Computed properties of NbRu2Fe (P4/mmm)

The starting structure is a calculated one from the Alexandria database (agm001121613).

Structure relaxed by PBEsol in our DFT code. Also run on that structure: the hybrid HSE06 (our DFT code) and optB86b-vdW+SOC (VASP). Relaxed separately: the machine-learned potential SevenNet-l3i5.

Computing times, on virtual CPUs of a shared AMD EPYC server
Method | k-points | One run
PBEsol (our DFT code) | 12×12×7 | 28 s on 1 CPU
optB86b-vdW+SOC (VASP) | 12×12×7 | not given
r2SCAN (our DFT code) | 12×12×7 | 31 s on 1 CPU
mBEEF (VASP) | 12×12×7 | not given
HSE06 (our DFT code) | 11×11×7 | 28 s on 8 CPUs
SevenNet-l3i5 | n/a | under 1 s on 1 CPU
PBEsol+DMFT (w2dynamics) | 12×12×6 | not given
One run is the wall time to compute the 4-atom cell from scratch, at fixed geometry with those k-points, plus any analysis of its bands, orbitals and charges, which differs between methods. DMFT's k-points and times are for primitive cells, which can have fewer atoms, and one run covers its bands and all the iterations of its loop.

HSE06 tends to make a metal's bands too wide and its moments too large, so a GGA is often nearer to measurement. The density of states is a broadened average over interpolated bands, and can be 20% or more from the value at the Fermi level itself. Bulk NbRu2Fe was computed with parallel spins. At its relaxed geometry under PBEsol, the lower of two antiparallel starts ends within 15 meV per magnetic atom, so the true order is left open.

The crystal is tetragonal, P4/mmm (No. 123), with a = 3.102 Å, c = 5.890 Å. Its sites are Fe 1b (0, 0, 1/2); Nb 1a (0, 0, 0); Ru 2h (1/2, 1/2, 0.260).

Property | PBEsol | HSE06 | optB86b-vdW+SOC | SevenNet-l3i5
Formation energy (eV/atom) | −0.037 | n/a | n/a | −0.058
Spin moment per atom (μB) | 1.03 | 1.15 | 1.01 | n/a
Volume per atom (Å³) | 14.17 | n/a | n/a | 14.52
Bulk modulus (GPa) | 243 | n/a | n/a | 278
Density of states at E_F (states/eV per atom) | 0.76 | 0.25 | 0.83 | n/a
Shear modulus (GPa) | 94 | n/a | n/a | 56

It has no band gap in PBEsol, and the states at the Fermi level are mainly Fe d and Ru d. It has none in HSE06 either. r2SCAN in our DFT code disagrees on the formation energy, giving −0.196 eV/atom. Dynamical mean-field theory (PBEsol+DMFT in w2dynamics; U = 6.6 eV and J = 0.82 eV on Fe d; U = 3 eV and J = 0.48 eV on Nb d; U = 4.7 eV and J = 0.62 eV on Ru d) describes the paramagnet at 600 K. Such results depend on U and J. The paramagnet is a bad metal, in which d electrons of Fe scatter too strongly to form quasiparticles, so it has no mass enhancement. It has unscreened d moments of up to 2.7 μB.

At 0 K, PBEsol finds no imaginary vibration at the zone centre, though SevenNet-l3i5 finds it unstable, with imaginary vibration in a supercell of 16 atoms (down to 73i cm⁻¹).